Relaxed structures: TaPt6Ga

In TaPt6Ga, one Ta atom in 4 was replaced by Mo or Hf. All runs used one cell of 32 atoms, in which the atoms and the lattice relaxed.

TaPt6Ga (P4/mmm), relaxed in HSEsol:
{"group": "P4/mmm", "cell": {"a": 3.914, "c": 7.779}, "sites": [["Ga", "1b", 0, 0, 0.5], ["Pt", "1c", 0.5, 0.5, 0], ["Pt", "1d", 0.5, 0.5, 0.5], ["Pt", "4i", 0, 0.5, 0.2458], ["Ta", "1a", 0, 0, 0]]}

Mo substituting for Ta in TaPt6Ga (P4/mmm), 1 in 4, spin-polarized, relaxed in r2SCAN:
{"group": "I4/mmm", "cell": {"a": 7.892, "c": 15.711}, "sites": [["Ga", "4d", 0, 0.5, 0.25], ["Ga", "4e", 0, 0, 0.2492], ["Mo", "2a", 0, 0, 0], ["Pt", "8f", 0.25, 0.25, 0.25], ["Pt", "8h", 0.2488, 0.2488, 0.5], ["Pt", "16n", 0, 0.2497, 0.1227], ["Pt", "16n", 0, 0.2504, 0.3766], ["Ta", "2b", 0, 0, 0.5], ["Ta", "4c", 0, 0.5, 0]]}

Mo substituting for Ta in TaPt6Ga (P4/mmm), 1 in 4, spin-polarized, relaxed in PBEsol:
{"group": "I4/mmm", "cell": {"a": 7.849, "c": 15.653}, "sites": [["Ga", "4d", 0, 0.5, 0.25], ["Ga", "4e", 0, 0, 0.2497], ["Mo", "2a", 0, 0, 0], ["Pt", "8f", 0.25, 0.25, 0.25], ["Pt", "8h", 0.2499, 0.2499, 0], ["Pt", "16n", 0, 0.2492, 0.1227], ["Pt", "16n", 0, 0.2503, 0.3767], ["Ta", "2b", 0, 0, 0.5], ["Ta", "4c", 0, 0.5, 0]]}

Hf substituting for Ta in TaPt6Ga (P4/mmm), 1 in 4, relaxed in r2SCAN:
{"group": "I4/mmm", "cell": {"a": 7.91, "c": 15.721}, "sites": [["Ga", "4d", 0, 0.5, 0.25], ["Ga", "4e", 0, 0, 0.2482], ["Hf", "2a", 0, 0, 0], ["Pt", "8f", 0.25, 0.25, 0.25], ["Pt", "8h", 0.2482, 0.2482, 0.5], ["Pt", "16n", 0, 0.2491, 0.3769], ["Pt", "16n", 0, 0.2534, 0.1243], ["Ta", "2b", 0, 0, 0.5], ["Ta", "4c", 0, 0.5, 0]]}

Hf substituting for Ta in TaPt6Ga (P4/mmm), 1 in 4, relaxed in PBEsol:
{"group": "I4/mmm", "cell": {"a": 7.872, "c": 15.652}, "sites": [["Ga", "4d", 0, 0.5, 0.25], ["Ga", "4e", 0, 0, 0.2484], ["Hf", "2a", 0, 0, 0], ["Pt", "8f", 0.25, 0.25, 0.25], ["Pt", "8h", 0.2482, 0.2482, 0.5], ["Pt", "16n", 0, 0.2492, 0.3767], ["Pt", "16n", 0, 0.2531, 0.1243], ["Ta", "2b", 0, 0, 0.5], ["Ta", "4c", 0, 0.5, 0]]}

Hf substituting for Ta in TaPt6Ga (P4/mmm), 1 in 4, relaxed in HSE06:
{"group": "I4/mmm", "cell": {"a": 7.894, "c": 15.695}, "sites": [["Ga", "4d", 0, 0.5, 0.25], ["Ga", "4e", 0, 0, 0.2483], ["Hf", "2a", 0, 0, 0], ["Pt", "8f", 0.25, 0.25, 0.25], ["Pt", "8h", 0.248, 0.248, 0.5], ["Pt", "16n", 0, 0.249, 0.3771], ["Pt", "16n", 0, 0.2535, 0.1241], ["Ta", "2b", 0, 0, 0.5], ["Ta", "4c", 0, 0.5, 0]]}

Hf substituting for Ta in TaPt6Ga (P4/mmm), 1 in 4, relaxed in HSEsol:
{"group": "I4/mmm", "cell": {"a": 7.836, "c": 15.572}, "sites": [["Ga", "4d", 0, 0.5, 0.25], ["Ga", "4e", 0, 0, 0.2484], ["Hf", "2a", 0, 0, 0], ["Pt", "8f", 0.25, 0.25, 0.25], ["Pt", "8h", 0.2481, 0.2481, 0.5], ["Pt", "16n", 0, 0.2491, 0.3768], ["Pt", "16n", 0, 0.2533, 0.1243], ["Ta", "2b", 0, 0, 0.5], ["Ta", "4c", 0, 0.5, 0]]}
